Relaxed structures: Ba3HfZr2O9

Shear strain was applied to Ba3HfZr2O9 between [0001] and [11-20]. The strain is the decrease of the right angle between them, in hundredths of a radian. Indices refer to the conventional cell of the ordered crystal (P-3m1). On the cubic axes of the simpler crystal in which Zr and Hf aren't told apart, [0001] is of the type <111> and [11-20] is of the type <110>. Only the atoms relaxed in the strained cells.

Ba3HfZr2O9 (P-3m1), +1.12% shear strain between [0001] and [11-20], relaxed in HSE06:
{"group": "P-1", "cell": {"a": 5.92, "b": 5.92, "c": 7.251, "alpha": 90.32, "beta": 90.32, "gamma": 120.0}, "sites": [["Ba", "1a", 0, 0, 0], ["Ba", "2i", 0.3334, 0.6667, 0.3331], ["Hf", "1b", 0, 0, 0.5], ["O", "1c", 0, 0.5, 0], ["O", "1d", 0.5, 0, 0], ["O", "1e", 0.5, 0.5, 0], ["O", "2i", 0.1664, 0.8339, 0.6661], ["O", "2i", 0.1664, 0.3327, 0.6661], ["O", "2i", 0.3324, 0.1661, 0.3338], ["Zr", "2i", 0.3333, 0.6667, 0.8327]]}

Ba3HfZr2O9 (P-3m1), +1.12% shear strain between [0001] and [11-20], relaxed in PBEsol:
{"group": "P-1", "cell": {"a": 5.901, "b": 5.901, "c": 7.228, "alpha": 90.32, "beta": 90.32, "gamma": 120.0}, "sites": [["Ba", "1a", 0, 0, 0], ["Ba", "2i", 0.3334, 0.6667, 0.333], ["Hf", "1b", 0, 0, 0.5], ["O", "1c", 0, 0.5, 0], ["O", "1d", 0.5, 0, 0], ["O", "1e", 0.5, 0.5, 0], ["O", "2i", 0.1663, 0.8341, 0.6659], ["O", "2i", 0.1663, 0.3323, 0.6659], ["O", "2i", 0.332, 0.1659, 0.334], ["Zr", "2i", 0.3333, 0.6667, 0.8324]]}

Ba3HfZr2O9 (P-3m1), +1.12% shear strain between [0001] and [11-20], relaxed in r2SCAN:
{"group": "P-1", "cell": {"a": 5.934, "b": 5.934, "c": 7.267, "alpha": 90.32, "beta": 90.32, "gamma": 120.0}, "sites": [["Ba", "1a", 0, 0, 0], ["Ba", "2i", 0.3334, 0.6667, 0.3331], ["Hf", "1b", 0, 0, 0.5], ["O", "1c", 0, 0.5, 0], ["O", "1d", 0.5, 0, 0], ["O", "1e", 0.5, 0.5, 0], ["O", "2i", 0.1661, 0.8342, 0.6658], ["O", "2i", 0.1661, 0.3321, 0.6657], ["O", "2i", 0.3318, 0.1658, 0.3342], ["Zr", "2i", 0.3333, 0.6667, 0.8323]]}

Ba3HfZr2O9 (P-3m1), +2.25% shear strain between [0001] and [11-20], relaxed in HSE06:
{"group": "P-1", "cell": {"a": 5.92, "b": 5.92, "c": 7.251, "alpha": 90.64, "beta": 90.64, "gamma": 120.0}, "sites": [["Ba", "1a", 0, 0, 0], ["Ba", "2i", 0.3334, 0.6668, 0.3331], ["Hf", "1b", 0, 0, 0.5], ["O", "1c", 0, 0.5, 0], ["O", "1d", 0.5, 0, 0], ["O", "1e", 0.5, 0.5, 0], ["O", "2i", 0.1665, 0.834, 0.6662], ["O", "2i", 0.1666, 0.3328, 0.6661], ["O", "2i", 0.3322, 0.1659, 0.3338], ["Zr", "2i", 0.3333, 0.6667, 0.8327]]}

Ba3HfZr2O9 (P-3m1), +2.25% shear strain between [0001] and [11-20], relaxed in PBEsol:
{"group": "P-1", "cell": {"a": 5.901, "b": 5.901, "c": 7.228, "alpha": 90.64, "beta": 90.64, "gamma": 120.0}, "sites": [["Ba", "1a", 0, 0, 0], ["Ba", "2i", 0.3334, 0.6668, 0.333], ["Hf", "1b", 0, 0, 0.5], ["O", "1c", 0, 0.5, 0], ["O", "1d", 0.5, 0, 0], ["O", "1e", 0.5, 0.5, 0], ["O", "2i", 0.1664, 0.8343, 0.666], ["O", "2i", 0.1664, 0.3325, 0.6659], ["O", "2i", 0.3318, 0.1657, 0.334], ["Zr", "2i", 0.3333, 0.6667, 0.8324]]}

Ba3HfZr2O9 (P-3m1), +2.25% shear strain between [0001] and [11-20], relaxed in r2SCAN:
{"group": "P-1", "cell": {"a": 5.934, "b": 5.934, "c": 7.268, "alpha": 90.64, "beta": 90.64, "gamma": 120.0}, "sites": [["Ba", "1a", 0, 0, 0], ["Ba", "2i", 0.3335, 0.6668, 0.3331], ["Hf", "1b", 0, 0, 0.5], ["O", "1c", 0, 0.5, 0], ["O", "1d", 0.5, 0, 0], ["O", "1e", 0.5, 0.5, 0], ["O", "2i", 0.1663, 0.8344, 0.6658], ["O", "2i", 0.1663, 0.3322, 0.6657], ["O", "2i", 0.3316, 0.1656, 0.3342], ["Zr", "2i", 0.3333, 0.6667, 0.8323]]}

Ba3HfZr2O9 (P-3m1), +3.38% shear strain between [0001] and [11-20], relaxed in HSE06:
{"group": "P-1", "cell": {"a": 5.921, "b": 5.921, "c": 7.252, "alpha": 90.97, "beta": 90.97, "gamma": 119.99}, "sites": [["Ba", "1a", 0, 0, 0], ["Ba", "2i", 0.3335, 0.6668, 0.3331], ["Hf", "1b", 0, 0, 0.5], ["O", "1c", 0, 0.5, 0], ["O", "1d", 0.5, 0, 0], ["O", "1e", 0.5, 0.5, 0], ["O", "2i", 0.1667, 0.8342, 0.6662], ["O", "2i", 0.1667, 0.333, 0.6661], ["O", "2i", 0.332, 0.1658, 0.3338], ["Zr", "2i", 0.3333, 0.6667, 0.8327]]}

Ba3HfZr2O9 (P-3m1), +3.38% shear strain between [0001] and [11-20], relaxed in PBEsol:
{"group": "P-1", "cell": {"a": 5.902, "b": 5.902, "c": 7.229, "alpha": 90.97, "beta": 90.97, "gamma": 119.99}, "sites": [["Ba", "1a", 0, 0, 0], ["Ba", "2i", 0.3335, 0.6668, 0.333], ["Hf", "1b", 0, 0, 0.5], ["O", "1c", 0, 0.5, 0], ["O", "1d", 0.5, 0, 0], ["O", "1e", 0.5, 0.5, 0], ["O", "2i", 0.1666, 0.8344, 0.666], ["O", "2i", 0.1666, 0.3327, 0.6658], ["O", "2i", 0.3317, 0.1655, 0.334], ["Zr", "2i", 0.3333, 0.6667, 0.8324]]}

Ba3HfZr2O9 (P-3m1), +3.38% shear strain between [0001] and [11-20], relaxed in r2SCAN:
{"group": "P-1", "cell": {"a": 5.934, "b": 5.934, "c": 7.268, "alpha": 90.97, "beta": 90.97, "gamma": 119.99}, "sites": [["Ba", "1a", 0, 0, 0], ["Ba", "2i", 0.3335, 0.6668, 0.3331], ["Hf", "1b", 0, 0, 0.5], ["O", "1c", 0, 0.5, 0], ["O", "1d", 0.5, 0, 0], ["O", "1e", 0.5, 0.5, 0], ["O", "2i", 0.1664, 0.8345, 0.6658], ["O", "2i", 0.1664, 0.3324, 0.6657], ["O", "2i", 0.3314, 0.1654, 0.3343], ["Zr", "2i", 0.3333, 0.6667, 0.8323]]}
